Computed properties of Sc3ZrIr8 (R3m)

The starting structure is that of ScIr2 (Fd-3m), with 1/4 of the Sc replaced by Zr in one ordered arrangement.

We optimised the atoms and lattice with plane-wave r2SCAN in our DFT code, keeping the symmetry. We then ran PBEsol (VASP) on the result. For comparison we relaxed it with LDA (our DFT code) and the machine-learned potential MACE-MPA-0.

Computing times, on virtual CPUs of a shared Intel Xeon (Granite Rapids) server
Method | k-points | One run
r2SCAN (our DFT code) | 7×7×7 | 4.4 min on 2 CPUs
r2SCAN (VASP) | 7×7×7 | not given
LDA (our DFT code) | 7×7×7 | 3.4 min on 1 CPU
PBEsol (VASP) | 7×7×7 | not given
SCAN (VASP) | 7×7×7 | not given
MACE-MPA-0 | n/a | under 1 s on 1 CPU
One run is the wall time to compute the 12-atom cell from scratch, at fixed geometry with those k-points, plus any analysis of its bands, orbitals and charges, which differs between methods.

A machine-learned potential finds that this structure, once disturbed, distorts and gains at least 14 meV per atom. The density of states is a broadened average over interpolated bands, and can be 20% or more from the value at the Fermi level itself.

The crystal is trigonal (R3m). Its primitive cell in POSCAR format:
Sc3ZrIr8
1.0
-5.2072 0 0
2.6036 -4.5096 0
2.6036 1.5032 8.5032
Sc Zr Ir
3 1 8
Direct
0.7531 0.8766 0.6297
0.0019 0.001 0.0029
0.7469 0.3734 0.1203
0.9979 0.4989 0.4968
0.8742 0.9371 0.3131
0.376 0.439 0.3131
0.376 0.9371 0.3131
0.375 0.6875 0.0625
0.8749 0.4374 0.8118
0.3744 0.9369 0.8118
0.3744 0.4374 0.8118
0.3754 0.1877 0.5631

Method | Formation energy (eV/atom) | Volume per atom (Å³) | Bulk modulus (GPa) | Density of states within 0.4 eV of E_F (states/eV per atom)
r2SCAN | −0.806 | 16.64 | n/a | 0.72
LDA | −0.730 | 16.08 | n/a | 0.76
MACE-MPA-0 | −0.733 | 16.80 | 226 | n/a
PBEsol | n/a | n/a | n/a | 0.80

It has no band gap in r2SCAN, and the states at the Fermi level are mainly Ir d.

At 0 K, MACE-MPA-0 finds a vibration that is very soft or unstable.